Relaxed structures: CaZnSbH

Films of CaZnSbH with (11-20) faces were cut to different thicknesses. Each has the bulk's composition, and bare surfaces. Indices refer to the conventional cell of the ordered crystal (R3m). The in-plane lattice was held at the bulk's, and all atoms relaxed.

CaZnSbH (R3m), relaxed in HSE06 (VASP):
{"group": "R3m", "cell": {"a": 4.342, "c": 15.837}, "sites": [["Ca", "3a", 0, 0, 0.9996], ["H", "3a", 0, 0, 0.7], ["Sb", "3a", 0, 0, 0.2006], ["Zn", "3a", 0, 0, 0.8072]]}

CaZnSbH (R3m), relaxed in BLYP+D3(BJ) (SIESTA):
{"group": "R3m", "cell": {"a": 4.269, "c": 15.364}, "sites": [["Ca", "3a", 0, 0, 0.0015], ["H", "3a", 0, 0, 0.6968], ["Sb", "3a", 0, 0, 0.2048], ["Zn", "3a", 0, 0, 0.8044]]}

The (11-20) surface of CaZnSbH (R3m), 4.3 Å film, relaxed in HSE06 (VASP):
8
Lattice="7.2801 -0.015 0 -2.0891 5.4572 0 0 0 15.1405" pbc="T T F"
Sb 4.776 0.39 6.112
Ca 2.397 2.616 6.721
H 1.374 0.604 7.04
Zn 0.572 5.015 7.33
Zn 5.256 2.279 7.811
H 3.97 3.325 8.1
Ca 4.993 5.337 8.42
Sb 0.091 3.126 9.028

The (11-20) surface of CaZnSbH (R3m), 4.3 Å film, relaxed in PBEsol (VASP):
8
Lattice="7.1719 -0.0056 0 -2.0512 5.3742 0 0 0 15.1405" pbc="T T F"
Sb 4.734 0.387 6.128
Ca 2.369 2.58 6.701
H 1.331 0.595 7.015
Zn 0.56 4.947 7.314
Zn 5.172 2.257 7.827
H 3.891 3.279 8.126
Ca 4.93 5.264 8.439
Sb 0.122 3.077 9.012

The (11-20) surface of CaZnSbH (R3m), 4.3 Å film, relaxed in r2SCAN (VASP):
8
Lattice="7.2551 -0.0182 0 -2.0843 5.4392 0 0 0 15.1405" pbc="T T F"
Sb 4.766 0.393 6.127
Ca 2.387 2.609 6.712
H 1.37 0.587 7.025
Zn 0.561 5.002 7.32
Zn 5.23 2.273 7.821
H 3.956 3.298 8.116
Ca 4.972 5.32 8.428
Sb 0.096 3.121 9.014

The (11-20) surface of CaZnSbH (R3m), 4.3 Å film, relaxed in BLYP+D3(BJ) (SIESTA):
8
Lattice="7.1101 0.0296 0 -2.0072 5.3202 0 0 0 15.1405" pbc="T T F"
Sb 4.755 0.44 6.013
Ca 2.354 2.572 6.667
H 1.276 0.574 6.952
Zn 0.573 4.898 7.244
Zn 5.131 2.252 7.897
H 3.827 3.249 8.188
Ca 4.906 5.247 8.474
Sb 0.196 3.085 9.128

The (11-20) surface of CaZnSbH (R3m), 6.4 Å film, relaxed in HSE06 (VASP):
12
Lattice="7.2801 -0.015 0 -2.0891 5.4572 0 0 0 17.281" pbc="T T F"
Sb 4.916 0.524 6.204
Ca 2.596 2.727 6.627
H 1.379 0.713 6.978
Zn 0.558 5.098 7.034
Zn 4.857 1.748 8.641
Sb 0.024 3.078 8.641
H 3.728 3.079 8.641
Ca 5.038 5.289 8.641
Zn 0.558 5.098 10.248
H 1.379 0.713 10.303
Ca 2.596 2.727 10.654
Sb 4.916 0.524 11.077

The (11-20) surface of CaZnSbH (R3m), 6.4 Å film, relaxed in PBEsol (VASP):
12
Lattice="7.1719 -0.0056 0 -2.0512 5.3742 0 0 0 17.281" pbc="T T F"
Sb 4.867 0.534 6.226
Ca 2.55 2.685 6.635
H 1.351 0.706 7.023
Zn 0.575 5.035 7.094
Zn 4.761 1.737 8.641
Sb 0.035 2.996 8.641
H 3.659 3.058 8.641
Ca 4.961 5.187 8.641
Zn 0.575 5.035 10.187
H 1.351 0.706 10.258
Ca 2.55 2.685 10.646
Sb 4.867 0.534 11.055

The (11-20) surface of CaZnSbH (R3m), 6.4 Å film, relaxed in r2SCAN (VASP):
12
Lattice="7.2551 -0.0182 0 -2.0843 5.4392 0 0 0 17.281" pbc="T T F"
Sb 4.899 0.524 6.217
Ca 2.577 2.715 6.623
H 1.381 0.696 6.981
Zn 0.558 5.085 7.05
Zn 4.834 1.756 8.641
Sb 0.023 3.069 8.641
H 3.719 3.06 8.641
Ca 5.013 5.271 8.641
Zn 0.558 5.085 10.231
H 1.381 0.696 10.3
Ca 2.577 2.715 10.658
Sb 4.899 0.524 11.064

The (11-20) surface of CaZnSbH (R3m), 6.4 Å film, relaxed in BLYP+D3(BJ) (SIESTA):
12
Lattice="7.1101 0.0296 0 -2.0072 5.3202 0 0 0 17.281" pbc="T T F"
Sb 4.887 0.559 6.158
Ca 2.565 2.693 6.625
H 1.284 0.703 6.895
Zn 0.541 4.99 6.957
Zn 4.74 1.733 8.641
Sb 0.1 2.98 8.641
H 3.645 3.056 8.641
Ca 4.937 5.144 8.641
Zn 0.541 4.99 10.324
H 1.284 0.703 10.386
Ca 2.565 2.693 10.656
Sb 4.887 0.559 11.123

The (11-20) surface of CaZnSbH (R3m), 8.6 Å film, relaxed in HSE06 (VASP):
16
Lattice="7.2801 -0.015 0 -2.0891 5.4572 0 0 0 19.4216" pbc="T T F"
Sb 4.937 0.562 6.169
Ca 2.6 2.756 6.626
H 1.441 0.733 7.017
Zn 0.634 5.132 7.11
Zn 4.927 1.916 8.531
Ca 5.052 5.312 8.531
H 3.756 3.16 8.611
Sb 0.081 3.122 8.678
Sb 4.766 0.386 10.744
H 1.16 0.439 10.81
Ca 2.456 2.591 10.891
Zn 0.243 4.653 10.89
Zn 5.318 2.396 12.312
H 4.036 3.454 12.404
Ca 0.005 0.035 12.795
Sb 0.253 3.298 13.253

The (11-20) surface of CaZnSbH (R3m), 8.6 Å film, relaxed in PBEsol (VASP):
16
Lattice="7.1719 -0.0056 0 -2.0512 5.3742 0 0 0 19.4216" pbc="T T F"
Sb 4.893 0.57 6.215
Ca 2.563 2.72 6.654
H 1.414 0.735 7.063
Zn 0.642 5.068 7.159
Zn 4.837 1.894 8.558
Ca 4.991 5.223 8.57
Sb 0.089 3.053 8.684
H 3.678 3.124 8.655
Sb 4.701 0.363 10.737
H 1.118 0.44 10.766
Ca 2.431 2.538 10.852
Zn 0.225 4.584 10.863
Zn 5.254 2.378 12.263
H 3.975 3.419 12.358
Ca 0.003 0.036 12.767
Sb 0.282 3.26 13.207

The (11-20) surface of CaZnSbH (R3m), 8.6 Å film, relaxed in r2SCAN (VASP):
16
Lattice="7.2551 -0.0182 0 -2.0843 5.4392 0 0 0 19.4216" pbc="T T F"
Sb 4.92 0.562 6.191
Ca 2.583 2.745 6.632
H 1.443 0.718 7.019
Zn 0.627 5.114 7.116
Zn 4.906 1.916 8.54
Ca 5.034 5.295 8.542
H 3.747 3.137 8.623
Sb 0.077 3.116 8.679
Sb 4.747 0.387 10.743
H 1.162 0.427 10.798
Ca 2.449 2.585 10.88
Zn 0.237 4.645 10.881
Zn 5.296 2.386 12.305
H 4.028 3.428 12.403
Ca -0.003 0.034 12.79
Sb 0.251 3.29 13.231

The (11-20) surface of CaZnSbH (R3m), 8.6 Å film, relaxed in BLYP+D3(BJ) (SIESTA):
16
Lattice="7.1101 0.0296 0 -2.0072 5.3202 0 0 0 19.4216" pbc="T T F"
Sb 4.912 0.596 6.122
Ca 2.562 2.723 6.616
H 1.367 0.73 6.985
Zn 0.641 5.032 7.084
Zn 4.786 1.909 8.528
H 3.641 3.128 8.625
Ca 4.972 5.187 8.57
Sb 0.138 3.013 8.701
Sb 4.697 0.368 10.721
H 1.09 0.453 10.797
Ca 2.42 2.512 10.851
Zn 0.227 4.555 10.893
Zn 5.199 2.387 12.338
H 3.918 3.405 12.437
Ca 0.011 0.048 12.806
Sb 0.354 3.241 13.299
